Relaxed structures: Sn2HgS3

Films of Sn2HgS3 were cut with (001), (100) or (110) faces. Each has the bulk's composition, and bare surfaces. Indices refer to the conventional cell of the ordered crystal (I4/mmm). On the cubic axes of the simpler crystal in which Sn and Hg aren't told apart, (001) is of the type {100}, (100) is of the type {110} and (110) is of the type {100}. The in-plane lattice was held at the bulk's, and all atoms relaxed.

Sn2HgS3 (I4/mmm), relaxed in PBEsol:
{"group": "I4/mmm", "cell": {"a": 3.947, "c": 17.251}, "sites": [["Hg", "2a", 0, 0, 0], ["S", "2b", 0, 0, 0.5], ["S", "4e", 0, 0, 0.1727], ["Sn", "4e", 0, 0, 0.3364]]}

The (001) surface of Sn2HgS3 (I4/mmm), 17.7 Å film, relaxed in r2SCAN:
12
Lattice="3.9844 0 0 0 3.9844 0 0 0 27.9528" pbc="T T F"
Sn 0 3.653 6.968
S 1.992 1.661 7.156
S 0 3.653 9.696
Hg 1.992 1.661 9.756
S 1.992 1.661 12.515
Sn 0 3.653 12.463
S 0 3.653 15.438
Sn 1.992 1.661 15.489
Hg 0 3.653 18.197
S 1.992 1.661 18.257
S 0 3.653 20.797
Sn 1.992 1.661 20.985

The (001) surface of Sn2HgS3 (I4/mmm), 17.7 Å film, relaxed in PBEsol:
12
Lattice="3.948 0 0 0 3.948 0 0 0 27.9528" pbc="T T F"
S 1.974 1.646 7.13
Sn 0 3.62 7.063
S 0 3.62 9.746
Hg 1.974 1.646 9.771
Sn 0 3.62 12.521
S 1.974 1.646 12.558
Sn 1.974 1.646 15.432
S 0 3.62 15.395
S 1.974 1.646 18.207
Hg 0 3.62 18.182
S 0 3.62 20.822
Sn 1.974 1.646 20.89

The (100) surface of Sn2HgS3 (I4/mmm), 8.1 Å film, relaxed in r2SCAN:
24
Lattice="3.9844 0 0 0 17.537 0 0 0 19.089" pbc="T T F"
Sn 1.661 2.558 5.855
Sn 1.661 14.979 5.855
S 1.661 0 6.566
S 1.661 6.372 6.668
S 1.661 11.165 6.668
Hg 1.661 8.769 6.831
S 3.653 3.071 7.483
S 3.653 14.466 7.483
Hg 3.653 0 8.354
Sn 3.653 5.888 8.39
Sn 3.653 11.649 8.39
S 3.653 8.769 8.972
S 1.661 0 10.117
Sn 1.661 2.881 10.699
Hg 1.661 8.769 10.735
Sn 1.661 14.656 10.699
S 1.661 5.698 11.606
S 1.661 11.839 11.606
Hg 3.653 0 12.258
S 3.653 2.396 12.421
S 3.653 15.141 12.421
S 3.653 8.769 12.523
Sn 3.653 6.21 13.234
Sn 3.653 11.327 13.234

The (100) surface of Sn2HgS3 (I4/mmm), 8.1 Å film, relaxed in PBEsol:
24
Lattice="3.948 0 0 0 17.2448 0 0 0 19.089" pbc="T T F"
Sn 1.646 2.631 6.05
Sn 1.646 14.614 6.05
S 1.646 0 6.416
S 1.646 6.239 6.868
S 1.646 11.005 6.868
Hg 1.646 8.622 7.012
S 3.62 2.98 7.737
S 3.62 14.264 7.737
Hg 3.62 0 8.2
Sn 3.62 5.835 8.639
Sn 3.62 11.41 8.639
S 3.62 8.622 9.129
S 1.646 0 9.96
Sn 1.646 2.787 10.45
Sn 1.646 14.457 10.45
Hg 1.646 8.622 10.889
S 1.646 5.642 11.352
S 1.646 11.603 11.352
Hg 3.62 0 12.077
S 3.62 2.383 12.221
S 3.62 14.862 12.221
S 3.62 8.622 12.673
Sn 3.62 5.991 13.039
Sn 3.62 11.254 13.039

The (110) surface of Sn2HgS3 (I4/mmm), 11.5 Å film, relaxed in r2SCAN:
24
Lattice="5.6349 0 0 -2.8174 8.7685 0 0 0 21.6112" pbc="T T F"
Sn 0.234 2.602 6.187
Sn 3.052 6.166 6.187
S 3.052 2.457 6.664
S 0.234 6.311 6.664
Hg 3.052 0 6.808
S 0.234 0 6.864
S 0.234 3.051 8.667
S 3.052 5.718 8.667
Sn 3.052 2.947 9.233
Sn 0.234 5.822 9.233
Hg 0.234 0 9.434
S 3.052 0 9.674
S 0.234 0 11.937
Hg 3.052 0 12.177
Sn 0.234 2.947 12.378
Sn 3.052 5.822 12.378
S 3.052 3.051 12.944
S 0.234 5.718 12.944
S 3.052 0 14.748
Hg 0.234 0 14.803
S 0.234 2.457 14.947
S 3.052 6.311 14.947
Sn 3.052 2.602 15.425
Sn 0.234 6.166 15.425

The (110) surface of Sn2HgS3 (I4/mmm), 11.5 Å film, relaxed in PBEsol:
24
Lattice="5.5833 0 0 -2.7916 8.6224 0 0 0 21.6112" pbc="T T F"
Sn 0.232 2.658 6.305
Sn 3.024 5.964 6.305
S 0.232 0 6.836
S 3.024 2.481 6.759
S 0.232 6.141 6.759
Hg 3.024 0 6.896
S 0.232 2.946 8.819
S 3.024 5.676 8.819
Hg 0.232 0 9.402
Sn 3.024 2.883 9.351
Sn 0.232 5.74 9.351
S 3.024 0 9.694
S 0.232 0 11.917
Hg 3.024 0 12.209
Sn 0.232 2.883 12.26
Sn 3.024 5.74 12.26
S 3.024 2.946 12.793
S 0.232 5.676 12.793
Hg 0.232 0 14.715
S 3.024 0 14.775
S 0.232 2.481 14.852
S 3.024 6.141 14.852
Sn 3.024 2.658 15.306
Sn 0.232 5.964 15.306
